Relaxed structures: CuBr2

In CuBr2, every Br atom was replaced by Cl or I. Each began in the structure of CuBr2, and the atoms and the lattice relaxed within its symmetry.

CuBr2 (C2/m), relaxed in rev-vdW-DF2 (VASP):
{"group": "C2/m", "cell": {"a": 7.218, "b": 3.49, "c": 6.777, "beta": 119.03}, "sites": [["Br", "4i", 0.0019, 0.5, 0.2496], ["Cu", "2a", 0, 0, 0]]}

CuBr2 (C2/m), relaxed in LDA (CP2K):
{"group": "C2/m", "cell": {"a": 6.861, "b": 3.468, "c": 6.673, "beta": 119.92}, "sites": [["Br", "4i", 0.0035, 0.5, 0.7517], ["Cu", "2a", 0, 0, 0]]}

CuCl2 (C2/m), spin-polarized, relaxed in rev-vdW-DF2 (VASP):
{"group": "C2/m", "cell": {"a": 6.84, "b": 3.316, "c": 6.535, "beta": 119.81}, "sites": [["Cl", "4i", 0.2282, 0.5, 0.2415], ["Cu", "2a", 0, 0, 0]]}

CuCl2 (C2/m), spin-polarized, relaxed in LDA (CP2K):
{"group": "C2/m", "cell": {"a": 6.438, "b": 3.288, "c": 6.158, "beta": 116.46}, "sites": [["Cl", "4i", 0.2299, 0.5, 0.2423], ["Cu", "2a", 0, 0, 0]]}

CuI2 (C2/m), relaxed in rev-vdW-DF2 (VASP):
{"group": "C2/m", "cell": {"a": 7.657, "b": 3.78, "c": 7.299, "beta": 118.85}, "sites": [["Cu", "2a", 0, 0, 0], ["I", "4i", 0.0028, 0.5, 0.2499]]}

CuI2 (C2/m), relaxed in LDA (CP2K):
{"group": "C2/m", "cell": {"a": 7.33, "b": 3.76, "c": 7.227, "beta": 119.82}, "sites": [["Cu", "2a", 0, 0, 0], ["I", "4i", 0.0022, 0.5, 0.7518]]}

CuCl2 (C2/m), held on the lattice of CuBr2, spin-polarized, relaxed in rev-vdW-DF2 (VASP):
{"group": "C2/m", "cell": {"a": 7.22, "b": 3.49, "c": 6.774, "beta": 119.01}, "sites": [["Cl", "4i", 0.0035, 0.5, 0.7758], ["Cu", "2a", 0, 0, 0]]}

CuCl2 (C2/m), held on the lattice of CuBr2, spin-polarized, relaxed in LDA (CP2K):
{"group": "C2/m", "cell": {"a": 6.861, "b": 3.468, "c": 6.673, "beta": 119.93}, "sites": [["Cl", "4i", 0.0134, 0.5, 0.7801], ["Cu", "2a", 0, 0, 0]]}
